Crystal record: Ti2ZnCdMg4 (P4/mmm)

This crystal was built from TiZnIn2 (P4/mmm) by replacing In by Mg, then making a 1 + 1 superlattice of Zn and Cd (001) planes.

How was it computed?
Structure relaxed by PBEsol in our DFT code. Also run on that structure: r2SCAN+SOC (VASP). Relaxed separately: the hybrid HSE06 (our DFT code).

Computing times, on virtual CPUs of a shared AMD EPYC server
Method | k-points | One run
PBEsol (our DFT code) | 9×9×4 | 69 s on 1 CPU
r2SCAN+SOC (VASP) | 9×9×4 | not given
r2SCAN (Quantum ESPRESSO) | 9×9×4 | not given
TASK (VASP) | 9×9×4 | not given
HSE06 (our DFT code) | 9×9×4 | 2.7 min on 12 CPUs
PBEsol+DMFT (w2dynamics) | 8×8×4 | not given
One run is the wall time to compute the 8-atom cell from scratch, at fixed geometry with those k-points, plus any analysis of its bands, orbitals and charges, which differs between methods. DMFT's k-points and times are for primitive cells, which can have fewer atoms, and one run covers its bands and all the iterations of its loop.

HSE06 tends to make a metal's bands too wide and its moments too large, so a GGA is often nearer to measurement. The density of states is a broadened average over interpolated bands, and can be 20% or more from the value at the Fermi level itself. Bulk Ti2ZnCdMg4 (1 + 1 superlattice) was computed with parallel spins. At its relaxed geometry under PBEsol, the lower of two antiparallel starts ends about 50 meV per magnetic atom lower, so the moment, gap and stability given are not the ground state's.

Where are the atoms?
The crystal is tetragonal (P4/mmm). Its primitive cell in JSON:
{"lattice_angstrom": [[4.1369, 0.0, 0.0], [0.0, 4.1369, 0.0], [0.0, 0.0, 8.6406]], "species": ["Ti", "Ti", "Cd", "Zn", "Mg", "Mg", "Mg", "Mg"], "fractional": [[0.0, 0.0, 0.0], [0.0, 0.0, 0.5], [0.5, 0.5, 0.0], [0.5, 0.5, 0.5], [0.0, 0.5, 0.2564], [0.0, 0.5, 0.7436], [0.5, 0.0, 0.2564], [0.5, 0.0, 0.7436]]}

What is known of its stability?
At 0 K, HSE06 finds no imaginary vibration at the zone centre. In PBEsol it is unstable against its elements.

What does the calculation predict?
Method | Spin moment per atom (μB) | Density of states within 0.4 eV of E_F (states/eV per atom)
PBEsol | n/a | n/a
HSE06 | 0.51 | 0.32
r2SCAN+SOC | 0.40 | 0.59

All-electron PBEsol in the program FLEUR disagrees on the spin moment per atom, giving 0.00 μB. Local-orbital LDA in the program CP2K disagrees on the spin moment per atom, giving 0.00 μB. Dynamical mean-field theory (PBEsol+DMFT in w2dynamics; U = 3.7 eV and J = 0.57 eV on Ti d) describes the paramagnet at 600 K. Such results depend on U and J. The paramagnet is a metal whose quasiparticles are damped, so its mass enhancement is rough. It has a mass enhancement of 1.9 and unscreened d moments of up to 1.2 μB.